Crystal record: HfTiW4N2 (P4mm)

This crystal was built from HfTa2N (P4/nmm) by replacing Ta by W, then making a 1 + 1 superlattice of Hf and Ti (100) planes (on the ordered crystal's own axes).

The geometry is from r2SCAN (our DFT code, 500 eV cutoff) under symmetry constraints. Values from the hybrid HSE06 (our DFT code), the machine-learned potential MACE-MPA-0 and the hybrid HSEsol (our DFT code) follow a separate relaxation.

Computing times, on virtual CPUs of a shared AMD EPYC server
Method | k-points | One run
r2SCAN (our DFT code) | 11×11×3 | 59 s on 1 CPU
r2SCAN (VASP) | 11×11×3 | not given
TM (VASP) | 11×11×3 | not given
TPSS (VASP) | 11×11×3 | not given
HSE06 (our DFT code) | 10×10×3 | 71 s on 4 CPUs
HSEsol (our DFT code) | 10×10×3 | 68 s on 4 CPUs
MACE-MPA-0 | n/a | under 1 s on 1 CPU
PBEsol+DMFT (w2dynamics) | 14×14×4 | not given
One run is the wall time to compute the 8-atom cell from scratch, at fixed geometry with those k-points, plus any analysis of its bands, orbitals and charges, which differs between methods. DMFT's k-points and times are for primitive cells, which can have fewer atoms, and one run covers its bands and all the iterations of its loop.

HSE06 tends to make a metal's bands too wide and its moments too large, so a GGA is often nearer to measurement. HSEsol tends to make a metal's bands too wide and its moments too large, so a GGA is often nearer to measurement. HSEsol is HSE06's screened hybrid on PBEsol in place of PBE. The density of states is a broadened average over interpolated bands, and can be 20% or more from the value at the Fermi level itself.

The crystal is tetragonal (P4mm). Its primitive cell in extended XYZ format, in Å:
8
Lattice="-3.1443 0 0 0 0 -3.1443 0 -10.869 0" pbc="T T T"
N 0 -9.914 -1.572
N -1.572 -1.026 0
Ti 0 -1.227 -1.572
Hf -1.572 -9.695 0
W 0 -4.572 -1.572
W -1.572 -6.243 0
W 0 -7.702 -1.572
W -1.572 -3.097 0

Method | Formation energy (eV/atom) | Volume per atom (Å³) | Bulk modulus (GPa) | Density of states within 0.4 eV of E_F (states/eV per atom)
r2SCAN | −0.838 | 13.43 | n/a | 0.55
HSE06 | −0.772 | 13.34 | n/a | 0.45
MACE-MPA-0 | −0.753 | 13.50 | 287 | n/a
HSEsol | n/a | 13.10 | n/a | 0.45

It has no band gap in r2SCAN, and the states at the Fermi level are mainly W d. It has none in HSE06 or HSEsol either. Dynamical mean-field theory (PBEsol+DMFT in w2dynamics; U = 4.6 eV and J = 0.57 eV on Ti d; a static U of 6 eV on N p) describes the paramagnet at 600 K. Such results depend on U and J, and some true Mott insulators stay metals. The paramagnet is a Fermi liquid. It has a mass enhancement of 1.0 and no large unscreened d moment.

At 0 K, PBEsol in our DFT code finds no imaginary vibration at the zone centre.